Relaxed structures: Zn3In2O6

In Zn3In2O6, every In atom was replaced by Al, Sc or Ga. Each began in the structure of Zn3In2O6, and the atoms and the lattice relaxed within its symmetry.

Zn3In2O6 (R3m), relaxed in PBEsol (VASP):
{"group": "R3m", "cell": {"a": 3.413, "c": 41.741}, "sites": [["In", "3a", 0, 0, 0.0005], ["In", "3a", 0, 0, 0.8632], ["O", "3a", 0, 0, 0.0839], ["O", "3a", 0, 0, 0.1948], ["O", "3a", 0, 0, 0.3088], ["O", "3a", 0, 0, 0.6913], ["O", "3a", 0, 0, 0.8103], ["O", "3a", 0, 0, 0.9153], ["Zn", "3a", 0, 0, 0.1312], ["Zn", "3a", 0, 0, 0.2623], ["Zn", "3a", 0, 0, 0.7385]]}

Zn3Ga2O6 (R3m), relaxed in PBEsol (VASP):
{"group": "R3m", "cell": {"a": 3.195, "c": 41.53}, "sites": [["Ga", "3a", 0, 0, 0.8639], ["Ga", "3a", 0, 0, 0.9987], ["O", "3a", 0, 0, 0.0852], ["O", "3a", 0, 0, 0.1972], ["O", "3a", 0, 0, 0.3092], ["O", "3a", 0, 0, 0.6882], ["O", "3a", 0, 0, 0.8156], ["O", "3a", 0, 0, 0.9121], ["Zn", "3a", 0, 0, 0.1326], ["Zn", "3a", 0, 0, 0.2618], ["Zn", "3a", 0, 0, 0.7356]]}

Zn3Sc2O6 (R3m), held on the lattice of Zn3In2O6, relaxed in PBEsol (VASP):
{"group": "R3m", "cell": {"a": 3.414, "c": 41.746}, "sites": [["O", "3a", 0, 0, 0.0836], ["O", "3a", 0, 0, 0.1965], ["O", "3a", 0, 0, 0.3097], ["O", "3a", 0, 0, 0.6894], ["O", "3a", 0, 0, 0.8121], ["O", "3a", 0, 0, 0.9146], ["Sc", "3a", 0, 0, 0.8636], ["Sc", "3a", 0, 0, 0.9998], ["Zn", "3a", 0, 0, 0.1313], ["Zn", "3a", 0, 0, 0.2627], ["Zn", "3a", 0, 0, 0.7368]]}
